Ca3NiRhO6 (R-3c)

The starting structure is that of Ca3RhFeO6 (R-3c), with Fe replaced by Ni.

Method
VASP relaxed the atoms and the lattice in PBE+U, with PBE PAW potentials (O, Ca_pv, Ni_pv, Rh_pv), a 520 eV cutoff, Gaussian smearing of 0.05 eV, U = 6.2 eV on Ni d and 4×4×4 k-points along the computed cell's own vectors. r2SCAN was run once at that geometry, with no U, from the same starting spins. The spins are collinear and spin–orbit coupling is left out, so no moment has an orbital part. An atom's moment is the part within a sphere round it, so the atoms' moments needn't add up to the cell's. In a test, such moments on V to Ni lay typically 0.2 to 0.4 μB from measured ordered moments. In a test, a search of spin orders like the one below ended with antiparallel spins for three in four known antiferromagnets, and with parallel ones for seven in eight ferromagnets.

Computing times, on virtual CPUs of a shared Intel Xeon server
Method | k-points | Work | Runs | Total CPU time
PBE+U (VASP) | 4×4×4 | 1 cell of 22 atoms, relaxed | 14 | 9.8 h
r2SCAN (VASP) | 4×4×4 | 1 cell of 22 atoms, fixed geometry | 1 | 32 min
A total includes any relaxation, mostly from another method's geometry, and further runs for band edges, spin states, other properties or references, whose cells and meshes can differ.

In a metal, r2SCAN tends to overstate moments. The PBE+U formation energy is against the pure elements, each relaxed by the same method but with no U on Ni. It includes the fitted corrections of Wang et al. (2021) that the Materials Project uses: −0.687 eV for each O and −2.541 eV for each Ni. In a test on known compounds, such values lay typically 0.05 eV per atom from measured enthalpies, and over 0.18 in one case of ten. It doesn't show whether the crystal is stable against other compounds.

Structure
The crystal is trigonal, R-3c (No. 167, hexagonal axes), with a = 9.218 Å, c = 10.904 Å. These and the sites are of the conventional cell, and the computed one has 22 atoms.

Element | Site | Position | Spin moment in PBE+U (μB) | Spin moment in r2SCAN (μB)
O | 36f | 0.1837, 0.0293, 0.1132 | −0.03 | −0.01
Ca | 18e | 0, 0.3626, 1/4 | 0.01 | 0.01
Ni | 6a | 0, 0, 1/4 | 1.75 | 1.56
Rh | 6b | 0, 0, 0 | −0.56 | −0.53

Results
Net spin moment of the 22-atom cell: PBE+U gives 2.00 μB, r2SCAN gives 2.01 μB
Formation energy: PBE+U gives −2.377 eV/atom
Volume: PBE+U gives 12.16 Å³ per atom

In PBE+U the state given has antiparallel spins that don't cancel, and no gap or one of under 0.1 eV. Its spins started with sizes of 1 μB on Ni and 1 μB on Rh. The crystal was first relaxed from a start with parallel spins, and two other patterns of signs were then tried at that geometry. The lower lay 29 meV per atom of Ni or Rh below the first state, so it was relaxed in its turn and is the one given. The first had parallel spins, with a net moment of 5.97 μB for this cell. An order that wasn't tried may lie lower. The relaxation kept the symmetry of the atoms and their starting spins. Any distortions of under 0.02 Å were then averaged out.